TiIrRhGa (F-43m)

This crystal was modelled from TiIrCuGa (F-43m) by replacing Cu by Rh.

We optimised the atoms and lattice with plane-wave r2SCAN in our DFT code, keeping the symmetry. For comparison we relaxed it with PBEsol (our DFT code).

Computing times, on virtual CPUs of a shared AMD EPYC server
Method | k-points | One run
r2SCAN (our DFT code) | 11×11×11 | 31 s on 1 CPU
PBEsol (our DFT code) | 11×11×11 | 19 s on 1 CPU
r2SCAN (GPAW) | 11×11×11 | not given
MS0 (VASP) | 11×11×11 | not given
HSE06 (our DFT code) | 9×9×9 | 37 s on 4 CPUs
RPA@r2SCAN (VASP) | n/a | not given
One run is the wall time to compute the 4-atom cell from scratch, at fixed geometry with those k-points, plus any analysis of its bands, orbitals and charges, which differs between methods. The RPA's time for a cell covers about twenty starts of its program, on the primitive cell and several k-meshes, which count as one run.

A machine-learned potential finds that this structure, once disturbed, distorts and gains at least 55 meV per atom. The plasma energy is the unscreened one, from the bands' slopes on the Fermi surface, which was sampled on a fine grid of its own, and not on the k-mesh. It is not the plasmon's energy, which is shifted by transitions between bands. Among metals that have been measured, Drude fits to optical data mostly come within 10% of such values for simple and noble metals. They are up to about 40% lower for transition metals and their compounds, and lower still for strongly correlated ones. Spin-orbit coupling can matter with Ir: in tests on metals with 5d elements, it lowered the plasma energy by 5% typically and 17% at most. The product ρλ of resistivity and mean free path follows from the Fermi surface alone, which was sampled on a fine grid of its own, and not on the k-mesh. It assumes one mean free path λ for all electrons, and gives neither ρ nor λ by itself. The smaller it is, the less resistivity a thin film's or wire's surfaces add. As a guide to real films it is rough: among metals that have been measured, fits to resistivity against thickness match it for some, and are larger for most, at times tenfold. Spin-orbit coupling can matter with Ir: in tests on W and Pt, it raised ρλ by 10 to 25%.

The crystal is cubic (F-43m). Its primitive cell in extended XYZ format, in Å:
4
Lattice="0 3.0531 3.0531 3.0531 0 3.0531 3.0531 3.0531 0" pbc="T T T"
Ti 0 0 0
Rh 1.527 1.527 1.527
Ga 3.053 3.053 3.053
Ir 4.58 4.58 4.58

At 0 K, PBEsol finds it unstable against strain. The RPA's numerical error is about 5 meV per atom in a crystal with a clear gap and 15 in one without, or at times three times that, so it doesn't resolve smaller differences. In RPA@r2SCAN (VASP), at the r2SCAN geometry, this crystal's formation energy from the elements is −0.823 eV/atom.

Property | r2SCAN | PBEsol
Formation energy (eV/atom) | −0.861 | −0.788
Volume per atom (Å³) | 14.23 | 14.05
Drude plasma energy (mean over directions), in eV | 3.64 | 3.58
Resistivity times mean free path, ρλ (mean over directions), in 10⁻¹⁶ Ω m² | 10.3 | 10.1

It has no band gap in r2SCAN, and the states at the Fermi level are mainly Rh d, Ti d and Ir d. It has none in HSE06 either.